Relaxed structures: Ti4Mn3Fe

In Ti4Mn3Fe, one Ti atom in 16 (next to 8 Mn) was replaced by Mg, V or Zr. All runs used one cell of 32 atoms, in which the atoms and the lattice relaxed.

Ti4Mn3Fe (P4/mmm), spin-polarized, relaxed in r2SCAN (doubtful):
{"group": "P4/mmm", "cell": {"a": 3.005, "c": 12.012}, "sites": [["Fe", "1d", 0.5, 0.5, 0.5], ["Mn", "1c", 0.5, 0.5, 0], ["Mn", "2h", 0.5, 0.5, 0.2514], ["Ti", "2g", 0, 0, 0.1288], ["Ti", "2g", 0, 0, 0.3779]]}

Ti4Mn3Fe (P4/mmm), spin-polarized, relaxed in PBEsol:
{"group": "P4/mmm", "cell": {"a": 2.935, "c": 11.77}, "sites": [["Fe", "1d", 0.5, 0.5, 0.5], ["Mn", "1c", 0.5, 0.5, 0], ["Mn", "2h", 0.5, 0.5, 0.2508], ["Ti", "2g", 0, 0, 0.126], ["Ti", "2g", 0, 0, 0.3756]]}

Mg substituting for Ti (next to 8 Mn) in Ti4Mn3Fe (P4/mmm), 1 in 16, spin-polarized, relaxed in r2SCAN (doubtful):
{"group": "I4mm", "cell": {"a": 6.059, "c": 25.025}, "sites": [["Fe", "8c", 0.2488, 0.2488, 0.2517], ["Mg", "2a", 0, 0, 0.0626], ["Mn", "8c", 0.2408, 0.2408, 0.6285], ["Mn", "8c", 0.243, 0.243, 0.4961], ["Mn", "8c", 0.2482, 0.2482, 0.8738], ["Ti", "2a", 0, 0, 0.193], ["Ti", "2a", 0, 0, 0.3107], ["Ti", "2a", 0, 0, 0.4334], ["Ti", "2a", 0, 0, 0.5605], ["Ti", "2a", 0, 0, 0.6944], ["Ti", "2a", 0, 0, 0.8109], ["Ti", "2a", 0, 0, 0.9344], ["Ti", "4b", 0, 0.5, 0.0613], ["Ti", "4b", 0, 0.5, 0.1925], ["Ti", "4b", 0, 0.5, 0.3108], ["Ti", "4b", 0, 0.5, 0.435]]}

Mg substituting for Ti (next to 8 Mn) in Ti4Mn3Fe (P4/mmm), 1 in 16, spin-polarized, relaxed in PBEsol:
{"group": "I4mm", "cell": {"a": 5.89, "c": 23.64}, "sites": [["Fe", "8c", 0.2493, 0.2493, 0.2502], ["Mg", "2a", 0, 0, 0.0625], ["Mn", "8c", 0.2418, 0.2418, 0.4985], ["Mn", "8c", 0.2436, 0.2436, 0.6268], ["Mn", "8c", 0.2494, 0.2494, 0.8744], ["Ti", "2a", 0, 0, 0.187], ["Ti", "2a", 0, 0, 0.3114], ["Ti", "2a", 0, 0, 0.4343], ["Ti", "2a", 0, 0, 0.5639], ["Ti", "2a", 0, 0, 0.6903], ["Ti", "2a", 0, 0, 0.813], ["Ti", "2a", 0, 0, 0.9373], ["Ti", "4b", 0, 0.5, 0.0634], ["Ti", "4b", 0, 0.5, 0.1886], ["Ti", "4b", 0, 0.5, 0.3123], ["Ti", "4b", 0, 0.5, 0.436]]}

V substituting for Ti (next to 8 Mn) in Ti4Mn3Fe (P4/mmm), 1 in 16, spin-polarized, relaxed in r2SCAN (doubtful):
{"group": "I4mm", "cell": {"a": 6.0, "c": 23.963}, "sites": [["Fe", "8c", 0.25, 0.25, 0.7497], ["Mn", "8c", 0.2456, 0.2456, 0.0011], ["Mn", "8c", 0.2463, 0.2463, 0.1245], ["Mn", "8c", 0.25, 0.25, 0.8747], ["Ti", "2a", 0, 0, 0.1898], ["Ti", "2a", 0, 0, 0.312], ["Ti", "2a", 0, 0, 0.4362], ["Ti", "2a", 0, 0, 0.5636], ["Ti", "2a", 0, 0, 0.6889], ["Ti", "2a", 0, 0, 0.8112], ["Ti", "2a", 0, 0, 0.9347], ["Ti", "4b", 0, 0.5, 0.0637], ["Ti", "4b", 0, 0.5, 0.1891], ["Ti", "4b", 0, 0.5, 0.3115], ["Ti", "4b", 0, 0.5, 0.4356], ["V", "2a", 0, 0, 0.0639]]}

V substituting for Ti (next to 8 Mn) in Ti4Mn3Fe (P4/mmm), 1 in 16, spin-polarized, relaxed in PBEsol:
{"group": "I4mm", "cell": {"a": 5.847, "c": 23.441}, "sites": [["Fe", "8c", 0.2498, 0.2498, 0.7496], ["Mn", "8c", 0.2466, 0.2466, 0.0011], ["Mn", "8c", 0.2469, 0.2469, 0.1244], ["Mn", "8c", 0.2497, 0.2497, 0.3749], ["Ti", "2a", 0, 0, 0.187], ["Ti", "2a", 0, 0, 0.3124], ["Ti", "2a", 0, 0, 0.4375], ["Ti", "2a", 0, 0, 0.5628], ["Ti", "2a", 0, 0, 0.6873], ["Ti", "2a", 0, 0, 0.8125], ["Ti", "2a", 0, 0, 0.9377], ["Ti", "4b", 0, 0.5, 0.0628], ["Ti", "4b", 0, 0.5, 0.1873], ["Ti", "4b", 0, 0.5, 0.3124], ["Ti", "4b", 0, 0.5, 0.4375], ["V", "2a", 0, 0, 0.0629]]}

Zr substituting for Ti (next to 8 Mn) in Ti4Mn3Fe (P4/mmm), 1 in 16, spin-polarized, relaxed in r2SCAN (doubtful):
{"group": "I4mm", "cell": {"a": 6.063, "c": 24.283}, "sites": [["Fe", "8c", 0.25, 0.25, 0.7506], ["Mn", "8c", 0.243, 0.243, 0.498], ["Mn", "8c", 0.2453, 0.2453, 0.6277], ["Mn", "8c", 0.2499, 0.2499, 0.3737], ["Ti", "2a", 0, 0, 0.1907], ["Ti", "2a", 0, 0, 0.3107], ["Ti", "2a", 0, 0, 0.4341], ["Ti", "2a", 0, 0, 0.5649], ["Ti", "2a", 0, 0, 0.6903], ["Ti", "2a", 0, 0, 0.8109], ["Ti", "2a", 0, 0, 0.9343], ["Ti", "4b", 0, 0.5, 0.0645], ["Ti", "4b", 0, 0.5, 0.1897], ["Ti", "4b", 0, 0.5, 0.3108], ["Ti", "4b", 0, 0.5, 0.4352], ["Zr", "2a", 0, 0, 0.0635]]}

Zr substituting for Ti (next to 8 Mn) in Ti4Mn3Fe (P4/mmm), 1 in 16, spin-polarized, relaxed in PBEsol:
{"group": "I4mm", "cell": {"a": 5.898, "c": 23.648}, "sites": [["Fe", "8c", 0.2498, 0.2498, 0.2505], ["Mn", "8c", 0.2456, 0.2456, 0.4985], ["Mn", "8c", 0.2463, 0.2463, 0.6269], ["Mn", "8c", 0.2498, 0.2498, 0.8742], ["Ti", "2a", 0, 0, 0.19], ["Ti", "2a", 0, 0, 0.3127], ["Ti", "2a", 0, 0, 0.4365], ["Ti", "2a", 0, 0, 0.563], ["Ti", "2a", 0, 0, 0.6882], ["Ti", "2a", 0, 0, 0.8117], ["Ti", "2a", 0, 0, 0.9348], ["Ti", "4b", 0, 0.5, 0.0631], ["Ti", "4b", 0, 0.5, 0.1882], ["Ti", "4b", 0, 0.5, 0.3122], ["Ti", "4b", 0, 0.5, 0.4366], ["Zr", "2a", 0, 0, 0.0628]]}
